Relaxed structures from a DFT study of Cu on Si's site in SiO2 (P3221)

They can include metastable forms and reference structures, such as a clean host or a free molecule. Learned potentials proposed many of the starting structures, and made any amorphous part.

A periodic cell (1 Cu, 48 O and 23 Si atoms, charge -3), relaxed in HSE06:
72
Lattice="-4.9196 -8.521 0 -9.8392 0 0 0 0 -10.8317" pbc="T T T"
Si -13.371 -6.262 -10.78
Si -8.464 -6.238 -10.809
Si -6.151 -2.017 -10.717
O -11.892 -6.078 -10.203
O -7.016 -5.926 -10.169
O -9.532 -1.897 -10.22
O -4.655 -1.774 -10.159
O -2.209 -2.579 -9.761
O -9.421 -6.725 -9.65
O -4.592 -6.544 -9.616
O -7.163 -2.563 -9.612
Si -10.948 -6.818 -9.051
Si -3.609 -2.237 -9.035
Si -6.025 -6.336 -8.938
Si -8.643 -2.388 -8.906
O -11.26 -8.328 -8.848
O -9.187 -3.926 -8.594
O -6.533 -7.738 -8.34
O -4.098 -3.559 -8.273
O -3.403 -1.056 -7.977
O -10.902 -5.727 -7.812
O -6.062 -5.167 -7.826
O -8.818 -1.53 -7.643
Cu -12.661 -8.218 -7.527
Si -10.014 -4.478 -7.328
Si -7.385 -8.518 -7.229
Si -5.127 -4.045 -7.107
O -4.073 -7.021 -6.718
O -10.961 -3.358 -6.621
O -6.022 -2.813 -6.617
O -8.313 -7.471 -6.452
O -8.998 -4.966 -6.15
O -1.575 -0.775 -6.15
O -4.295 -4.601 -5.84
O -6.596 -0.284 -5.654
Si -3.776 -6.134 -5.491
Si -10.937 -2.174 -5.523
Si -8.536 -6.298 -5.389
Si -6.1 -1.713 -5.385
O -12.111 -5.972 -4.85
O -9.522 -1.966 -4.813
O -4.563 -1.738 -4.774
O -7.156 -5.979 -4.619
O -9.622 -6.767 -4.305
O -2.138 -2.571 -4.328
O -4.62 -6.605 -4.156
O -6.984 -2.512 -4.214
Si -11.104 -6.502 -3.728
Si -8.459 -2.272 -3.659
Si -3.575 -2.268 -3.657
Si -6.068 -6.455 -3.531
O -6.512 -7.879 -2.919
O -11.577 -7.771 -2.867
O -8.927 -3.63 -2.915
O -4.144 -3.584 -2.917
O -10.922 -5.317 -2.619
O -8.522 -1.073 -2.563
O -3.426 -1.146 -2.486
O -6.011 -5.372 -2.335
Si -9.963 -4.277 -1.872
Si -7.585 -0.008 -1.803
Si -2.53 -0.015 -1.789
Si -5.021 -4.245 -1.74
O -10.921 -3.148 -1.233
O -8.354 -7.39 -1.122
O -13.445 -7.471 -1.03
O -5.966 -3.193 -1
O -9.066 -4.945 -0.719
O -3.97 -4.902 -0.707
O -6.636 -0.747 -0.743
O -1.623 -0.666 -0.632
Si -10.972 -2.079 -0.022

A periodic cell (1 Cu, 48 O and 23 Si atoms, charge +1, net moment 4 μB), relaxed in DD-RSH-CAM:
72
Lattice="-4.9196 -8.521 0 -9.8392 0 0 0 0 -10.8317" pbc="T T T"
Si -3.617 -6.24 -10.815
O -11.997 -5.878 -10.287
O -9.614 -1.883 -10.155
O -7.062 -6.006 -10.136
O -4.726 -1.721 -10.148
O -9.541 -6.658 -9.75
O -7.14 -2.567 -9.741
O -2.265 -2.477 -9.743
O -4.592 -6.661 -9.616
Si -11.024 -6.517 -9.185
Si -8.589 -2.494 -9.132
Si -3.662 -2.17 -9.056
Si -6.039 -6.434 -8.99
O -11.595 -7.919 -8.796
O -9.057 -3.813 -8.404
O -6.532 -7.77 -8.278
O -4.164 -3.489 -8.319
O -3.496 -1.026 -7.966
O -10.956 -5.521 -7.907
O -5.962 -5.291 -7.863
O -8.594 -1.401 -7.856
Cu -12.181 -8.511 -7.251
Si -10.012 -4.419 -7.254
Si -5.071 -4.157 -7.215
Si -2.533 -0.005 -7.223
O -10.866 -3.257 -6.577
O -13.49 -7.196 -6.516
O -6.014 -3.05 -6.515
O -8.398 -7.521 -6.435
O -1.602 -0.766 -6.178
O -9.08 -5.043 -6.128
O -4.136 -4.738 -6.041
O -6.652 -0.66 -5.615
Si -10.958 -2.105 -5.475
Si -8.584 -6.351 -5.378
Si -3.67 -6.044 -5.291
Si -6.04 -2.172 -5.2
O -9.521 -1.841 -4.82
O -7.202 -6.028 -4.663
O -12.068 -5.947 -4.673
O -4.61 -1.862 -4.654
O -9.667 -6.813 -4.303
O -4.709 -6.646 -4.281
O -2.136 -2.525 -4.314
O -7.136 -2.587 -4.161
Si -11.042 -6.51 -3.565
Si -6.132 -6.451 -3.568
Si -8.604 -2.262 -3.581
Si -3.512 -2.282 -3.557
O -11.615 -7.843 -2.926
O -6.523 -7.83 -2.897
O -9.137 -3.595 -2.932
O -4.038 -3.624 -2.885
O -5.999 -5.29 -2.498
O -8.517 -1.083 -2.52
O -3.407 -1.115 -2.486
O -10.867 -5.429 -2.423
Si -12.522 -8.511 -1.793
Si -7.44 -8.51 -1.785
Si -9.976 -4.289 -1.774
Si -5.042 -4.232 -1.792
O -5.945 -3.091 -1.165
O -13.414 -7.406 -1.078
O -8.351 -7.396 -1.111
O -10.933 -3.208 -1.109
O -8.958 -4.891 -0.706
O -4.196 -4.922 -0.652
O -6.683 -0.691 -0.705
O -1.606 -0.678 -0.68
Si -8.473 -6.244 -0.01
Si -1.206 -2.061 -0.016
Si -6.12 -2.001 -0.02

A periodic cell (1 Cu, 48 O and 23 Si atoms, net moment 1 μB), relaxed in DD-RSH-CAM:
72
Lattice="-4.9196 -8.521 0 -9.8392 0 0 0 0 -10.8317" pbc="T T T"
Si -13.444 -6.269 -10.82
Si -8.497 -6.263 -10.823
Si -6.127 -2.041 -10.828
O -12.009 -5.987 -10.199
O -9.593 -1.858 -10.157
O -7.097 -5.998 -10.108
O -4.719 -1.758 -10.143
O -2.249 -2.492 -9.778
O -9.556 -6.709 -9.73
O -4.629 -6.664 -9.66
O -7.16 -2.575 -9.739
Si -11.008 -6.57 -9.09
Si -3.634 -2.187 -9.064
Si -6.048 -6.417 -8.983
Si -8.587 -2.408 -9.044
O -11.516 -7.978 -8.611
O -9.129 -3.809 -8.489
O -6.515 -7.755 -8.267
O -4.103 -3.508 -8.311
O -3.456 -1.025 -7.996
O -10.946 -5.529 -7.861
O -5.924 -5.276 -7.866
O -8.536 -1.409 -7.822
Si -9.994 -4.387 -7.278
Cu -7.501 -0.127 -7.286
Si -7.444 -8.52 -7.226
Si -5.061 -4.117 -7.204
O -13.554 -7.124 -6.564
O -10.868 -3.254 -6.572
O -5.991 -3.01 -6.556
O -8.38 -7.492 -6.46
O -9.036 -5.004 -6.162
O -1.603 -0.755 -6.173
O -4.138 -4.698 -6.015
O -6.601 -0.555 -5.866
Si -10.977 -2.105 -5.47
Si -8.568 -6.32 -5.409
Si -3.682 -6.026 -5.298
Si -6.09 -1.96 -5.346
O -9.574 -1.846 -4.766
O -12.08 -5.953 -4.678
O -7.187 -6.019 -4.675
O -4.653 -1.788 -4.684
O -9.643 -6.759 -4.319
O -4.713 -6.665 -4.297
O -2.197 -2.524 -4.349
O -7.105 -2.527 -4.25
Si -11.024 -6.489 -3.589
Si -6.131 -6.462 -3.577
Si -3.581 -2.251 -3.609
Si -8.54 -2.249 -3.621
O -11.551 -7.812 -2.894
O -6.545 -7.838 -2.912
O -9.025 -3.585 -2.913
O -4.08 -3.599 -2.915
O -10.858 -5.365 -2.482
O -5.969 -5.334 -2.477
O -8.465 -1.07 -2.549
O -3.429 -1.117 -2.496
Si -9.935 -4.265 -1.802
Si -5.021 -4.247 -1.8
Si -7.55 -0.004 -1.8
Si -2.533 -0.005 -1.793
O -13.38 -7.44 -1.072
O -8.348 -7.413 -1.094
O -10.887 -3.18 -1.14
O -5.944 -3.154 -1.122
O -8.989 -4.931 -0.71
O -4.107 -4.94 -0.702
O -6.637 -0.718 -0.712
O -1.604 -0.681 -0.694
Si -11.002 -2.054 -0.022

A periodic cell (1 Cu, 48 O and 23 Si atoms, charge -1, net moment 2 μB), relaxed in DD-RSH-CAM:
72
Lattice="-4.9196 -8.521 0 -9.8392 0 0 0 0 -10.8317" pbc="T T T"
Si -13.448 -6.266 -10.821
Si -8.53 -6.296 -10.806
Si -6.133 -2.055 -10.82
O -12.032 -6.007 -10.158
O -7.154 -5.997 -10.061
O -9.599 -1.85 -10.13
O -4.728 -1.781 -10.123
O -9.604 -6.789 -9.756
O -7.178 -2.592 -9.755
O -2.259 -2.494 -9.789
O -4.683 -6.638 -9.708
Si -11.037 -6.63 -9.054
Si -6.063 -6.388 -8.964
Si -8.585 -2.412 -9.015
Si -3.634 -2.199 -9.048
O -11.549 -8.026 -8.574
O -9.136 -3.835 -8.511
O -6.506 -7.739 -8.252
O -4.072 -3.514 -8.275
O -3.438 -1.015 -8.008
O -10.899 -5.57 -7.854
O -5.941 -5.231 -7.873
O -8.51 -1.476 -7.773
Si -9.974 -4.413 -7.282
Si -5.052 -4.109 -7.161
Cu -7.679 -0.001 -7.221
Si -2.509 0.001 -7.222
O -13.438 -7.053 -6.666
O -10.861 -3.288 -6.572
O -5.976 -2.952 -6.587
O -8.355 -7.502 -6.437
O -8.995 -5.006 -6.167
O -1.59 -0.783 -6.189
O -4.213 -4.69 -5.934
O -6.625 -0.494 -5.872
Si -10.983 -2.133 -5.479
Si -8.552 -6.32 -5.395
Si -3.666 -6.113 -5.427
Si -6.115 -1.891 -5.388
O -7.176 -6.024 -4.656
O -12.095 -5.936 -4.691
O -9.603 -1.885 -4.735
O -4.683 -1.732 -4.685
O -2.234 -2.527 -4.381
O -9.644 -6.74 -4.317
O -4.679 -6.668 -4.309
O -7.112 -2.512 -4.286
Si -11.05 -6.466 -3.624
Si -6.074 -6.465 -3.596
Si -8.527 -2.252 -3.622
Si -3.608 -2.227 -3.636
O -11.533 -7.787 -2.879
O -6.512 -7.832 -2.91
O -8.975 -3.586 -2.876
O -4.102 -3.556 -2.915
O -8.449 -1.063 -2.556
O -10.861 -5.334 -2.515
O -5.95 -5.344 -2.473
O -3.405 -1.1 -2.519
Si -12.453 -8.52 -1.806
Si -9.928 -4.271 -1.803
Si -5.01 -4.248 -1.809
Si -2.506 0 -1.805
O -13.368 -7.451 -1.059
O -8.326 -7.423 -1.09
O -10.866 -3.174 -1.137
O -5.94 -3.179 -1.102
O -9.025 -4.969 -0.697
O -4.061 -4.932 -0.732
O -6.621 -0.733 -0.727
O -1.591 -0.687 -0.7
Si -10.993 -2.054 -0.013

A periodic cell (1 Cu, 48 O and 23 Si atoms, charge -2, net moment 1 μB), relaxed in DD-RSH-CAM:
72
Lattice="-4.9196 -8.521 0 -9.8392 0 0 0 0 -10.8317" pbc="T T T"
Si -8.509 -6.299 -10.795
Si -13.425 -6.249 -10.819
Si -10.981 -2.059 -10.826
Si -6.16 -2.067 -10.809
O -12 -5.921 -10.212
O -9.608 -1.846 -10.09
O -4.75 -1.798 -10.115
O -7.148 -5.988 -10.026
O -9.598 -6.809 -9.784
O -7.21 -2.624 -9.768
O -2.277 -2.489 -9.798
O -4.67 -6.573 -9.701
Si -11.065 -6.68 -9.115
Si -8.599 -2.445 -8.971
Si -3.643 -2.184 -9.044
Si -6.035 -6.339 -8.929
O -11.657 -8.062 -8.794
O -9.177 -3.911 -8.589
O -6.473 -7.692 -8.213
O -4.062 -3.476 -8.228
O -3.414 -0.973 -8.045
O -10.894 -5.657 -7.871
O -5.942 -5.167 -7.85
O -8.537 -1.629 -7.673
Si -9.984 -4.476 -7.333
Cu -7.747 -0.001 -7.222
Si -2.473 0 -7.221
Si -5.062 -4.045 -7.109
O -13.467 -6.898 -6.767
O -10.862 -3.353 -6.595
O -5.972 -2.865 -6.57
O -8.332 -7.545 -6.401
O -8.985 -5.045 -6.214
O -1.558 -0.831 -6.227
O -4.254 -4.612 -5.856
O -6.728 -0.456 -5.653
Si -3.68 -6.08 -5.471
Si -10.955 -2.183 -5.513
Si -8.561 -6.336 -5.399
Si -6.141 -1.839 -5.328
O -12.126 -5.904 -4.68
O -9.589 -1.95 -4.743
O -4.674 -1.714 -4.659
O -7.194 -6.03 -4.647
O -2.225 -2.537 -4.413
O -9.665 -6.723 -4.326
O -4.687 -6.672 -4.347
O -7.079 -2.595 -4.231
Si -11.076 -6.453 -3.635
Si -6.062 -6.461 -3.615
Si -8.504 -2.269 -3.624
Si -3.586 -2.225 -3.647
O -6.477 -7.829 -2.912
O -4.081 -3.542 -2.905
O -11.537 -7.754 -2.847
O -8.968 -3.577 -2.844
O -8.453 -1.046 -2.589
O -10.861 -5.318 -2.527
O -5.941 -5.333 -2.5
O -3.348 -1.106 -2.524
Si -12.461 -8.519 -1.806
Si -9.924 -4.278 -1.79
Si -5.006 -4.241 -1.822
Si -2.464 -0.001 -1.805
O -8.269 -7.418 -1.085
O -10.856 -3.185 -1.11
O -5.94 -3.195 -1.091
O -13.371 -7.468 -1.026
O -4.056 -4.94 -0.763
O -6.625 -0.765 -0.759
O -9.004 -4.984 -0.707
O -1.556 -0.691 -0.699

A periodic cell (1 Cu, 48 O and 23 Si atoms, charge -3), relaxed in DD-RSH-CAM:
72
Lattice="-4.9196 -8.521 0 -9.8392 0 0 0 0 -10.8317" pbc="T T T"
Si -13.386 -6.267 -10.789
Si -8.438 -6.271 -10.806
Si -6.184 -2.022 -10.722
O -11.935 -5.992 -10.228
O -9.606 -1.952 -10.169
O -7.036 -5.95 -10.109
O -4.749 -1.744 -10.093
O -2.304 -2.534 -9.837
O -9.479 -6.695 -9.721
O -7.226 -2.545 -9.657
O -4.6 -6.538 -9.633
Si -10.985 -6.741 -9.112
Si -3.639 -2.166 -9.046
O -11.424 -8.181 -8.872
Si -5.993 -6.302 -8.918
Si -8.672 -2.434 -8.922
O -9.178 -3.953 -8.591
O -6.493 -7.653 -8.256
O -4.069 -3.441 -8.212
O -3.36 -0.952 -8.075
O -10.911 -5.697 -7.863
O -5.981 -5.094 -7.875
O -8.845 -1.625 -7.647
Cu -12.68 -8.485 -7.263
Si -9.989 -4.517 -7.34
Si -7.341 -8.514 -7.235
Si -5.085 -4.002 -7.102
O -4.034 -6.941 -6.732
O -10.886 -3.424 -6.574
O -6.002 -2.822 -6.577
O -8.254 -7.55 -6.375
O -8.978 -5.071 -6.221
O -1.56 -0.867 -6.239
O -4.264 -4.571 -5.858
O -6.59 -0.353 -5.581
Si -3.783 -6.092 -5.498
Si -10.926 -2.209 -5.541
Si -8.553 -6.351 -5.391
Si -6.109 -1.774 -5.335
O -12.154 -5.989 -4.808
O -9.559 -1.954 -4.787
O -4.611 -1.796 -4.707
O -7.23 -5.998 -4.574
O -9.682 -6.783 -4.366
O -2.164 -2.561 -4.382
O -4.679 -6.521 -4.207
O -7.047 -2.544 -4.229
Si -11.115 -6.499 -3.732
Si -3.552 -2.255 -3.654
Si -8.489 -2.243 -3.656
Si -6.087 -6.391 -3.538
O -6.46 -7.787 -2.863
O -8.97 -3.547 -2.873
O -11.573 -7.724 -2.827
O -4.085 -3.522 -2.839
O -10.854 -5.316 -2.664
O -3.346 -1.084 -2.568
O -8.488 -1.022 -2.615
O -6.011 -5.269 -2.409
Si -9.927 -4.311 -1.868
Si -12.49 -8.519 -1.807
Si -2.458 -0.015 -1.803
Si -5.01 -4.22 -1.745
O -10.899 -3.273 -1.149
O -13.399 -7.493 -0.991
O -8.263 -7.465 -1.038
O -5.923 -3.196 -0.962
O -8.977 -5.024 -0.81
O -6.655 -0.795 -0.787
O -4.027 -4.965 -0.746
O -1.548 -0.761 -0.737
Si -10.995 -2.138 -0.035

A periodic cell (48 O and 24 Si atoms), relaxed in DD-RSH-CAM:
72
Lattice="-4.9196 -8.521 0 -9.8392 0 0 0 0 -10.8317" pbc="T T T"
Si -8.551 -6.311 -10.826
Si -6.09 -2.048 -10.829
O -12.038 -6.047 -10.14
O -7.144 -6.044 -10.139
O -9.61 -1.765 -10.111
O -4.693 -1.779 -10.119
O -9.588 -6.78 -9.713
O -4.671 -6.691 -9.716
O -7.151 -2.486 -9.726
O -2.227 -2.494 -9.743
Si -10.999 -6.518 -9.026
Si -6.085 -6.463 -9.027
Si -8.553 -2.241 -9.017
Si -3.622 -2.225 -9.029
O -11.507 -7.864 -8.345
O -6.532 -7.809 -8.307
O -9.059 -3.582 -8.34
O -4.091 -3.562 -8.309
O -10.869 -5.387 -7.913
O -5.973 -5.307 -7.935
O -8.418 -1.113 -7.9
O -3.462 -1.07 -7.946
Si -9.952 -4.284 -7.226
Si -5.038 -4.237 -7.221
Si -7.506 -0.002 -7.222
Si -2.537 0.001 -7.222
O -13.342 -7.414 -6.547
O -8.378 -7.448 -6.498
O -10.885 -3.21 -6.515
O -5.95 -3.131 -6.533
O -9.013 -4.959 -6.133
O -4.147 -4.943 -6.108
O -6.588 -0.658 -6.097
O -1.617 -0.714 -6.138
Si -8.543 -6.297 -5.412
Si -3.639 -6.289 -5.426
Si -11.007 -2.059 -5.418
Si -6.084 -2.004 -5.416
O -12.075 -6.042 -4.72
O -7.151 -6.028 -4.692
O -9.598 -1.829 -4.721
O -4.675 -1.745 -4.726
O -4.697 -6.765 -4.331
O -9.617 -6.747 -4.328
O -7.125 -2.478 -4.306
O -2.231 -2.486 -4.314
Si -11.013 -6.478 -3.617
Si -6.087 -6.5 -3.606
Si -8.534 -2.236 -3.609
Si -3.635 -2.222 -3.619
O -11.491 -7.805 -2.885
O -6.571 -7.844 -2.912
O -8.976 -3.574 -2.876
O -4.137 -3.562 -2.928
O -5.93 -5.373 -2.495
O -10.872 -5.31 -2.543
O -8.422 -1.065 -2.536
O -3.49 -1.096 -2.505
Si -9.936 -4.26 -1.805
Si -5.016 -4.27 -1.808
Si -7.495 -0.002 -1.805
Si -2.568 -0.008 -1.806
O -13.34 -7.459 -1.072
O -8.41 -7.444 -1.101
O -10.848 -3.163 -1.107
O -5.947 -3.212 -1.075
O -9.055 -4.977 -0.693
O -4.055 -4.948 -0.733
O -6.571 -0.72 -0.726
O -1.644 -0.688 -0.702
Si -13.45 -6.286 -0.001
Si -11.002 -2.03 -0.002

A periodic cell (1 Cu, 48 O and 23 Si atoms, charge +1, net moment 4 μB), relaxed in HSE06:
72
Lattice="-4.9196 -8.521 0 -9.8392 0 0 0 0 -10.8317" pbc="T T T"
Si -3.634 -6.237 -10.818
O -11.976 -5.95 -10.273
O -7.024 -6.001 -10.177
O -9.553 -1.839 -10.196
O -4.661 -1.718 -10.199
O -9.494 -6.71 -9.691
O -7.081 -2.593 -9.706
O -2.199 -2.501 -9.685
O -4.564 -6.695 -9.576
Si -10.982 -6.51 -9.141
Si -8.56 -2.482 -9.128
Si -6.047 -6.47 -8.982
Si -3.648 -2.216 -9.049
O -11.574 -7.978 -8.725
O -9.068 -3.825 -8.424
O -4.183 -3.578 -8.379
O -6.56 -7.851 -8.337
O -8.617 -1.365 -7.867
O -3.551 -1.088 -7.907
O -10.971 -5.535 -7.846
O -6.019 -5.345 -7.815
Cu -12.235 -8.501 -7.208
Si -10.028 -4.376 -7.223
Si -5.112 -4.166 -7.213
Si -2.581 -0.007 -7.218
O -10.928 -3.193 -6.617
O -6.051 -3.011 -6.569
O -8.458 -7.445 -6.516
O -13.5 -7.191 -6.547
O -9.091 -4.953 -6.057
O -1.634 -0.688 -6.106
O -4.143 -4.725 -6.025
O -6.639 -0.557 -5.692
Si -10.963 -2.065 -5.456
Si -8.563 -6.313 -5.38
Si -3.633 -6.053 -5.298
Si -6.054 -2.039 -5.279
O -9.486 -1.833 -4.848
O -7.119 -6.024 -4.733
O -11.999 -5.926 -4.713
O -4.573 -1.822 -4.731
O -2.105 -2.536 -4.263
O -9.583 -6.811 -4.236
O -4.636 -6.697 -4.242
O -7.062 -2.564 -4.149
Si -11.014 -6.532 -3.563
Si -6.107 -6.499 -3.581
Si -8.562 -2.284 -3.602
Si -3.54 -2.296 -3.579
O -11.614 -7.891 -2.958
O -6.551 -7.903 -2.951
O -9.11 -3.657 -2.981
O -4.063 -3.68 -2.941
O -8.55 -1.135 -2.469
O -10.904 -5.459 -2.372
O -6.018 -5.368 -2.447
O -3.481 -1.159 -2.44
Si -9.987 -4.281 -1.785
Si -5.064 -4.244 -1.803
Si -7.62 -0.001 -1.797
Si -2.57 -0.001 -1.795
O -8.415 -7.369 -1.16
O -10.95 -3.157 -1.151
O -5.991 -3.072 -1.218
O -13.459 -7.382 -1.123
O -4.191 -4.866 -0.606
O -8.99 -4.847 -0.646
O -6.69 -0.637 -0.644
O -1.639 -0.621 -0.632
Si -8.468 -6.236 -0.014
Si -6.099 -1.996 -0.029
Si -1.191 -2.028 -0.011

A periodic cell (1 Cu, 48 O and 23 Si atoms, net moment 3 μB), relaxed in HSE06:
72
Lattice="-4.9196 -8.521 0 -9.8392 0 0 0 0 -10.8317" pbc="T T T"
Si -13.439 -6.264 -10.824
Si -6.093 -2.01 -10.808
O -11.972 -6.02 -10.205
O -7.038 -5.986 -10.195
O -9.533 -1.833 -10.23
O -4.633 -1.758 -10.182
O -9.491 -6.708 -9.681
O -2.17 -2.512 -9.693
O -4.596 -6.729 -9.647
O -7.086 -2.481 -9.621
Si -10.962 -6.536 -9.059
Si -6.051 -6.475 -9.01
Si -8.574 -2.329 -9.034
Si -3.612 -2.243 -9.032
O -11.386 -8.02 -8.54
O -6.574 -7.852 -8.368
O -9.098 -3.729 -8.427
O -4.125 -3.608 -8.354
O -6.006 -5.341 -7.858
O -3.515 -1.11 -7.896
O -10.94 -5.481 -7.839
O -8.665 -1.288 -7.783
Cu -12.486 -8.519 -7.229
Si -7.498 -8.512 -7.226
Si -10.009 -4.315 -7.224
Si -5.089 -4.192 -7.202
O -13.512 -7.154 -6.738
O -8.439 -7.394 -6.558
O -10.936 -3.166 -6.584
O -6.029 -3.022 -6.603
O -9.058 -4.903 -6.064
O -1.655 -0.649 -6.081
O -4.197 -4.774 -5.982
O -6.563 -0.51 -5.849
Si -8.538 -6.277 -5.406
Si -3.644 -6.189 -5.427
Si -10.983 -2.03 -5.435
Si -6.071 -1.983 -5.367
O -12.015 -6.028 -4.791
O -9.523 -1.791 -4.802
O -4.6 -1.785 -4.751
O -7.096 -6.015 -4.743
O -9.56 -6.78 -4.266
O -4.623 -6.747 -4.271
O -2.141 -2.509 -4.257
O -7.065 -2.537 -4.223
Si -11.015 -6.535 -3.627
Si -6.069 -6.513 -3.605
Si -8.537 -2.269 -3.621
Si -3.587 -2.264 -3.594
O -11.534 -7.903 -2.96
O -6.563 -7.902 -2.963
O -9.073 -3.644 -2.985
O -4.122 -3.626 -2.929
O -10.927 -5.417 -2.466
O -8.487 -1.139 -2.471
O -5.985 -5.399 -2.443
O -3.516 -1.131 -2.449
Si -7.497 -8.518 -1.804
Si -9.996 -4.274 -1.826
Si -5.061 -4.26 -1.782
Si -7.548 -0.012 -1.807
O -8.419 -7.369 -1.158
O -10.952 -3.149 -1.184
O -13.392 -7.395 -1.142
O -6.017 -3.152 -1.114
O -9.032 -4.871 -0.678
O -6.619 -0.652 -0.656
O -4.115 -4.885 -0.638
O -1.651 -0.632 -0.649
Si -8.488 -6.233 -0.017
Si -11.002 -2.031 -0.023

A periodic cell (1 Cu, 48 O and 23 Si atoms, charge +1, net moment 4 μB), relaxed in DD-RSH-CAM:
72
Lattice="-4.9196 -8.521 0 -9.8392 0 0 0 0 -10.8317" pbc="T T T"
O -12.062 -5.94 -10.252
O -7.067 -6.001 -10.112
O -9.631 -1.861 -10.133
O -4.752 -1.731 -10.124
O -9.536 -6.682 -9.774
O -7.156 -2.603 -9.773
O -2.28 -2.494 -9.755
O -4.616 -6.686 -9.616
Si -10.961 -6.358 -9.225
Si -8.588 -2.484 -9.139
Si -6.05 -6.427 -8.954
Si -3.669 -2.185 -9.044
O -11.579 -7.873 -8.823
O -9.054 -3.789 -8.389
O -6.536 -7.769 -8.26
O -4.157 -3.498 -8.299
O -3.499 -1.014 -7.982
O -10.927 -5.48 -7.912
O -8.545 -1.342 -7.908
O -5.954 -5.279 -7.849
Si -9.987 -4.37 -7.215
Si -5.09 -4.122 -7.173
Cu -7.245 -0.025 -7.184
Si -2.545 -0.004 -7.206
O -13.483 -7.141 -6.574
O -10.874 -3.234 -6.568
O -8.423 -7.5 -6.461
O -6.025 -3.02 -6.513
O -1.618 -0.758 -6.155
O -9.077 -5.033 -6.111
O -4.133 -4.734 -6.03
O -6.663 -0.615 -5.635
Si -8.583 -6.355 -5.371
Si -10.965 -2.093 -5.44
Si -3.669 -6.049 -5.299
Si -6.098 -2.016 -5.241
O -9.526 -1.868 -4.799
O -7.186 -6.059 -4.681
O -12.072 -5.948 -4.662
O -4.624 -1.861 -4.661
O -9.653 -6.791 -4.28
O -4.701 -6.678 -4.294
O -2.151 -2.526 -4.302
O -7.087 -2.647 -4.149
Si -11.042 -6.513 -3.562
Si -6.123 -6.486 -3.585
Si -8.539 -2.288 -3.609
Si -3.553 -2.287 -3.582
O -6.528 -7.867 -2.92
O -11.591 -7.831 -2.88
O -9.097 -3.609 -2.926
O -4.038 -3.647 -2.9
O -5.993 -5.347 -2.487
O -8.494 -1.111 -2.526
O -3.424 -1.146 -2.468
O -10.868 -5.422 -2.418
Si -9.963 -4.283 -1.792
Si -5.046 -4.253 -1.829
Si -7.596 -0.018 -1.801
Si -2.525 -0.017 -1.805
O -5.944 -3.118 -1.179
O -13.432 -7.451 -1.068
O -8.332 -7.399 -1.123
O -10.911 -3.209 -1.099
O -8.974 -4.896 -0.687
O -4.191 -4.933 -0.674
O -6.69 -0.7 -0.677
O -1.614 -0.679 -0.677
Si -3.684 -6.269 -0.011
Si -8.441 -6.245 -0.038
Si -1.212 -2.06 -0.017
Si -6.121 -2.035 -0.038

A periodic cell (1 Cu, 48 O and 23 Si atoms, net moment 1 μB), relaxed in DD-RSH-CAM:
72
Lattice="-4.9196 -8.521 0 -9.8392 0 0 0 0 -10.8317" pbc="T T T"
Si -13.46 -6.284 -10.808
Si -6.119 -2.029 -10.821
O -12.034 -6.008 -10.166
O -9.596 -1.851 -10.189
O -7.112 -6.002 -10.118
O -4.713 -1.764 -10.128
O -2.246 -2.483 -9.77
O -9.568 -6.718 -9.744
O -4.658 -6.714 -9.678
O -7.162 -2.516 -9.723
Si -11 -6.545 -9.073
Si -6.067 -6.438 -8.99
Si -8.598 -2.348 -9.049
Si -3.632 -2.202 -9.048
O -11.442 -7.963 -8.52
O -9.097 -3.746 -8.458
O -6.557 -7.774 -8.285
O -4.091 -3.533 -8.307
O -3.477 -1.051 -7.961
O -10.908 -5.482 -7.88
O -5.944 -5.282 -7.893
O -8.588 -1.331 -7.84
Cu -12.619 -8.457 -7.337
Si -9.966 -4.356 -7.268
Si -5.036 -4.176 -7.205
Si -2.542 -0.003 -7.217
O -13.55 -7.169 -6.649
O -10.851 -3.238 -6.555
O -5.972 -3.028 -6.573
O -8.395 -7.488 -6.455
O -9.009 -4.984 -6.158
O -1.635 -0.752 -6.146
O -4.182 -4.747 -5.987
O -6.507 -0.562 -5.775
Si -10.968 -2.09 -5.459
Si -8.559 -6.307 -5.402
Si -3.692 -6.169 -5.432
Si -6.011 -2.088 -5.305
O -9.559 -1.809 -4.769
O -12.096 -6.023 -4.747
O -7.179 -6.012 -4.67
O -4.589 -1.857 -4.682
O -9.648 -6.749 -4.329
O -4.693 -6.67 -4.293
O -7.128 -2.47 -4.265
O -2.142 -2.54 -4.304
Si -11.053 -6.481 -3.633
Si -6.097 -6.461 -3.59
Si -3.525 -2.285 -3.569
Si -8.568 -2.23 -3.602
O -11.541 -7.815 -2.912
O -6.54 -7.828 -2.914
O -9.034 -3.58 -2.92
O -4.06 -3.601 -2.864
O -10.889 -5.348 -2.528
O -5.97 -5.328 -2.478
O -8.453 -1.067 -2.527
O -3.418 -1.113 -2.499
Si -12.448 -8.51 -1.801
Si -7.447 -8.512 -1.8
Si -9.963 -4.27 -1.821
Si -5.026 -4.258 -1.776
O -10.906 -3.179 -1.151
O -13.365 -7.434 -1.076
O -8.367 -7.416 -1.107
O -5.95 -3.158 -1.103
O -9.019 -4.943 -0.729
O -4.121 -4.946 -0.668
O -6.605 -0.704 -0.721
O -1.612 -0.672 -0.696
Si -8.51 -6.267 -0.006
Si -11.013 -2.049 -0.032
